Relaxed structures: NiMn

In NiMn, one Ni atom in 18 was replaced by Cu or Hg. All runs used one cell of 36 atoms, in which the atoms and the lattice relaxed.

Cu substituting for Ni in NiMn (P4/mmm), 1 in 18, spin-polarized, relaxed in PBEsol:
{"group": "I4/mmm", "cell": {"a": 10.518, "c": 7.163}, "sites": [["Cu", "2a", 0, 0, 0], ["Mn", "4d", 0, 0.5, 0.25], ["Mn", "16k", 0.1667, 0.3333, 0.25], ["Mn", "16n", 0, 0.1678, 0.253], ["Ni", "2b", 0, 0, 0.5], ["Ni", "8h", 0.1667, 0.1667, 0], ["Ni", "8h", 0.1671, 0.1671, 0.5], ["Ni", "8i", 0, 0.3325, 0], ["Ni", "8j", 0, 0.3342, 0.5]]}

Hg substituting for Ni in NiMn (P4/mmm), 1 in 18, spin-polarized, relaxed in PBEsol:
{"group": "I4/mmm", "cell": {"a": 12.686, "c": 5.242}, "sites": [["Hg", "2a", 0, 0, 0], ["Mn", "4d", 0, 0.5, 0.25], ["Mn", "16k", 0.1676, 0.3324, 0.25], ["Mn", "16n", 0, 0.1789, 0.2624], ["Ni", "2b", 0, 0, 0.5], ["Ni", "8h", 0.1651, 0.1651, 0], ["Ni", "8h", 0.1666, 0.1666, 0.5], ["Ni", "8i", 0, 0.3382, 0], ["Ni", "8j", 0, 0.342, 0.5]]}
